Ta3Zr2N5 (R-3m)

This crystal was modelled from Nb3V2N5 (R-3m; itself made from NbN by substitution) by replacing V by Zr, then replacing Nb by Ta.

Method
VASP relaxed the cell in PBE, with PBE PAW potentials (N, Zr_sv, Ta_pv), a 520 eV cutoff, Gaussian smearing of 0.1 eV. A copy was also relaxed with the machine-learned potential MACE-MPA-0.

Computing times, on virtual CPUs of a shared server
Method | k-points | One run
PBE (VASP) | 11×11×11 | 3.6 min on 4 CPUs
MACE-MPA-0 | n/a | under 1 s on 1 CPU
One run is the wall time to compute the 10-atom cell from scratch, at fixed geometry with those k-points, plus any analysis of its bands, orbitals and charges, which differs between methods.

A machine-learned potential finds that this structure, once disturbed, distorts and gains at least 22 meV per atom. The density of states is a broadened average over interpolated bands, and can be 20% or more from the value at the Fermi level itself.

Structure
The crystal is trigonal (R-3m). Its primitive cell in POSCAR format:
Ta3Zr2N5
1.0
1.5839 2.7434 0
-1.5839 2.7434 0
0 -1.8289 12.9697
N Zr Ta
5 2 3
Direct
0.8973 0.8973 0.6919
0.5 0.5 0.5
0.1027 0.1027 0.3081
0.6985 0.6985 0.0955
0.3015 0.3015 0.9045
0.4004 0.4004 0.2012
0.5996 0.5996 0.7988
0.1992 0.1992 0.5977
0.8008 0.8008 0.4023
0 0 0

Properties
Method | Formation energy (eV/atom) | Volume per atom (Å³) | Bulk modulus (GPa) | Density of states at E_F (states/eV per atom)
PBE | −1.237 | 11.27 | n/a | 0.40
MACE-MPA-0 | −1.265 | 11.42 | 308 | n/a

It has no band gap in PBE, and the states at the Fermi level are mainly Ta d and Zr d.

Stability
At 0 K, MACE-MPA-0 finds it unstable, with imaginary vibration in a supercell of 40 atoms (down to 123i cm⁻¹).